Relaxed structures: LiI

The crystal structure of LiI was changed from rocksalt to zinc blende, CsCl type or wurtzite. The composition was held, and the atoms and the lattice relaxed within each structure's symmetry.

LiI (F-43m), relaxed in LDA (Quantum ESPRESSO):
{"group": "F-43m", "cell": {"a": 6.205}, "sites": [["I", "4d", 0.25, 0.25, 0.75], ["Li", "4a", 0, 0, 0]]}

LiI (Pm-3m), unstable to distortion according to a learned potential, relaxed in LDA (Quantum ESPRESSO):
{"group": "Pm-3m", "cell": {"a": 3.761}, "sites": [["I", "1b", 0.5, 0.5, 0.5], ["Li", "1a", 0, 0, 0]]}

LiI (P63mc), relaxed in LDA (Quantum ESPRESSO):
{"group": "P6_3mc", "cell": {"a": 4.4, "c": 7.135}, "sites": [["I", "2b", "1/3", "2/3", 0.3761], ["Li", "2b", "1/3", "2/3", 0.9989]]}
